Triclinic KLi4VO5 from first principles

The starting structure is that of KLi4NbO5 (P-1), with Nb replaced by V.

VASP relaxed the atoms and the lattice in PBE+U, with PBE PAW potentials (Li_sv, O, K_sv, V_pv), a 520 eV cutoff, Gaussian smearing of 0.05 eV, U = 3.25 eV on V d and 5×5×3 k-points along the computed cell's own vectors. r2SCAN was run once at that geometry, with no U, from the same starting spins. The spins are collinear and spin–orbit coupling is left out, so no moment has an orbital part. An atom's moment is the part within a sphere round it, so the atoms' moments needn't add up to the cell's.

Computing times, on virtual CPUs of a shared Intel Xeon server
Method | k-points | Work | Runs | Total CPU time
PBE+U (VASP) | 5×5×3 | 1 cell of 22 atoms, relaxed | 3 | 76 min
r2SCAN (VASP) | 5×5×3 | 1 cell of 22 atoms, fixed geometry | 1 | 63 min
A total includes any relaxation, mostly from another method's geometry, and further runs for band edges, spin states, other properties or references, whose cells and meshes can differ.

The PBE+U formation energy is against the pure elements, each relaxed by the same method but with no U on V. It includes the fitted corrections of Wang et al. (2021) that the Materials Project uses: −0.687 eV for each O and −1.700 eV for each V. In a test on known compounds, such values lay typically 0.05 eV per atom from measured enthalpies, and over 0.18 in one case of ten. It doesn't show whether the crystal is stable against other compounds.

The crystal is triclinic (P-1). Its 22-atom cell in extended XYZ format, in Å:
22
Lattice="5.6002 0.0046 -0.0911 2.7886 5.1665 -0.1124 1.3856 -0.7135 8.1607" pbc="T T T"
Li 4.823 5.058 0.868
Li 4.952 -0.601 7.09
Li 6.22 2.636 7.343
Li 7.673 3.02 4.926
Li 3.529 2.528 7.363
Li 3.555 1.822 0.614
Li 2.102 1.438 3.031
Li 6.246 1.93 0.595
O 6.364 0.723 7.407
O 6.199 3.829 5.814
O 3.41 3.735 0.55
O 3.374 0.554 7.644
O 3.575 0.629 2.144
O 7.645 3.442 2.928
O 3.602 3.801 5.853
O 6.401 3.904 0.313
O 2.129 1.016 5.029
O 6.173 0.657 2.104
K 4.9 0.823 4.68
K 4.874 3.634 3.278
V 2.089 -0.097 6.389
V 7.686 4.554 1.568

Spin moments in μB, in the same order of atoms:
PBE+U: 0.00 0.00 0.00 0.00 0.00 0.00 0.00 0.00 0.00 0.00 0.00 0.00 0.00 0.00 0.00 0.00 0.00 0.00 0.00 0.00 0.00 0.00
r2SCAN: 0.00 0.00 0.00 0.00 0.00 0.00 0.00 0.00 0.00 0.00 0.00 0.00 0.00 0.00 0.00 0.00 0.00 0.00 0.00 0.00 0.00 0.00

Net spin moment of the 22-atom cell: PBE+U gives 0.00 μB, r2SCAN gives 0.00 μB
Formation energy: PBE+U gives −2.290 eV/atom
Volume: PBE+U gives 10.75 Å³ per atom

In PBE+U the state given has no atom with a moment of 0.1 μB or more, and a gap at the computed k-points. Its spins started with sizes of 3 μB on V. The crystal was first relaxed from a start with parallel spins, and one other pattern of signs was then tried at that geometry. That ended with much the same moments as the first. An order that wasn't tried may lie lower. The relaxation kept the symmetry of the atoms and their starting spins. Any distortions of under 0.02 Å were then averaged out.